Relaxed structures: TaSn2SSe5

Biaxial strain was applied to TaSn2SSe5 in the (0001) plane. Positive strain is tensile. The atoms and the rest of the lattice relaxed, so that the only stress is the imposed one.

TaSn2SSe5 (P3m1), -0.75% biaxial strain in the (0001) plane, relaxed in r2SCAN+D3(BJ) (VASP):
{"group": "P3m1", "cell": {"a": 3.663, "c": 18.605}, "sites": [["S", "1b", "1/3", "2/3", 0.4216], ["Se", "1b", "1/3", "2/3", 0.0848], ["Se", "1b", "1/3", "2/3", 0.7466], ["Se", "1c", "2/3", "1/3", 0.2553], ["Se", "1c", "2/3", "1/3", 0.5793], ["Se", "1c", "2/3", "1/3", 0.9098], ["Sn", "1a", 0, 0, 0.3425], ["Sn", "1a", 0, 0, 0.9973], ["Ta", "1a", 0, 0, 0.6629]]}

TaSn2SSe5 (P3m1), -0.75% biaxial strain in the (0001) plane, relaxed in rev-vdW-DF2 (VASP):
{"group": "P3m1", "cell": {"a": 3.678, "c": 18.431}, "sites": [["S", "1b", "1/3", "2/3", 0.4246], ["Se", "1b", "1/3", "2/3", 0.0872], ["Se", "1b", "1/3", "2/3", 0.7481], ["Se", "1c", "2/3", "1/3", 0.2533], ["Se", "1c", "2/3", "1/3", 0.5773], ["Se", "1c", "2/3", "1/3", 0.9069], ["Sn", "1a", 0, 0, 0.343], ["Sn", "1a", 0, 0, 0.9971], ["Ta", "1a", 0, 0, 0.6626]]}

TaSn2SSe5 (P3m1), -1.5% biaxial strain in the (0001) plane, relaxed in r2SCAN+D3(BJ) (VASP):
{"group": "P3m1", "cell": {"a": 3.635, "c": 18.691}, "sites": [["S", "1b", "1/3", "2/3", 0.4215], ["Se", "1b", "1/3", "2/3", 0.085], ["Se", "1b", "1/3", "2/3", 0.747], ["Se", "1c", "2/3", "1/3", 0.255], ["Se", "1c", "2/3", "1/3", 0.5791], ["Se", "1c", "2/3", "1/3", 0.9098], ["Sn", "1a", 0, 0, 0.3422], ["Sn", "1a", 0, 0, 0.9974], ["Ta", "1a", 0, 0, 0.663]]}

TaSn2SSe5 (P3m1), -1.5% biaxial strain in the (0001) plane, relaxed in rev-vdW-DF2 (VASP):
{"group": "P3m1", "cell": {"a": 3.651, "c": 18.525}, "sites": [["S", "1b", "1/3", "2/3", 0.4246], ["Se", "1b", "1/3", "2/3", 0.0872], ["Se", "1b", "1/3", "2/3", 0.7483], ["Se", "1c", "2/3", "1/3", 0.2532], ["Se", "1c", "2/3", "1/3", 0.5771], ["Se", "1c", "2/3", "1/3", 0.9068], ["Sn", "1a", 0, 0, 0.343], ["Sn", "1a", 0, 0, 0.9971], ["Ta", "1a", 0, 0, 0.6626]]}

TaSn2SSe5 (P3m1), -2.25% biaxial strain in the (0001) plane, relaxed in r2SCAN+D3(BJ) (VASP):
{"group": "P3m1", "cell": {"a": 3.608, "c": 18.777}, "sites": [["S", "1b", "1/3", "2/3", 0.4217], ["Se", "1b", "1/3", "2/3", 0.0849], ["Se", "1b", "1/3", "2/3", 0.7473], ["Se", "1c", "2/3", "1/3", 0.2549], ["Se", "1c", "2/3", "1/3", 0.5789], ["Se", "1c", "2/3", "1/3", 0.9096], ["Sn", "1a", 0, 0, 0.3423], ["Sn", "1a", 0, 0, 0.9973], ["Ta", "1a", 0, 0, 0.663]]}

TaSn2SSe5 (P3m1), -2.25% biaxial strain in the (0001) plane, relaxed in rev-vdW-DF2 (VASP):
{"group": "P3m1", "cell": {"a": 3.623, "c": 18.618}, "sites": [["S", "1b", "1/3", "2/3", 0.4245], ["Se", "1b", "1/3", "2/3", 0.0872], ["Se", "1b", "1/3", "2/3", 0.7487], ["Se", "1c", "2/3", "1/3", 0.2531], ["Se", "1c", "2/3", "1/3", 0.577], ["Se", "1c", "2/3", "1/3", 0.9068], ["Sn", "1a", 0, 0, 0.3428], ["Sn", "1a", 0, 0, 0.9971], ["Ta", "1a", 0, 0, 0.6628]]}

TaSn2SSe5 (P3m1), -2.25% biaxial strain in the (0001) plane, other dimensions held, relaxed in r2SCAN+D3(BJ) (VASP):
{"group": "P3m1", "cell": {"a": 3.608, "c": 18.513}, "sites": [["S", "1b", "1/3", "2/3", 0.4225], ["Se", "1b", "1/3", "2/3", 0.0863], ["Se", "1b", "1/3", "2/3", 0.7483], ["Se", "1c", "2/3", "1/3", 0.2537], ["Se", "1c", "2/3", "1/3", 0.5778], ["Se", "1c", "2/3", "1/3", 0.9087], ["Sn", "1a", 0, 0, 0.3421], ["Sn", "1a", 0, 0, 0.9975], ["Ta", "1a", 0, 0, 0.663]]}

TaSn2SSe5 (P3m1), -2.25% biaxial strain in the (0001) plane, other dimensions held, relaxed in rev-vdW-DF2 (VASP):
{"group": "P3m1", "cell": {"a": 3.623, "c": 18.331}, "sites": [["S", "1b", "1/3", "2/3", 0.4255], ["Se", "1b", "1/3", "2/3", 0.0888], ["Se", "1b", "1/3", "2/3", 0.7498], ["Se", "1c", "2/3", "1/3", 0.2516], ["Se", "1c", "2/3", "1/3", 0.5757], ["Se", "1c", "2/3", "1/3", 0.9059], ["Sn", "1a", 0, 0, 0.3427], ["Sn", "1a", 0, 0, 0.9974], ["Ta", "1a", 0, 0, 0.6626]]}
